Relaxed structures: PbZrO3

In PbZrO3, every Pb atom was replaced by Mg, Ge or Sr. Each began in the structure of PbZrO3, and the atoms and the lattice relaxed within its symmetry.

MgZrO3 (Pnma), unstable to distortion according to a learned potential, relaxed in PBEsol (Quantum ESPRESSO):
{"group": "Pnma", "cell": {"a": 5.477, "b": 7.819, "c": 5.315}, "sites": [["Mg", "4c", 0.0394, 0.25, 0.5035], ["O", "4c", 0.0838, 0.75, 0.132], ["O", "8d", 0.1734, 0.5711, 0.6683], ["Zr", "4a", 0, 0, 0]]}
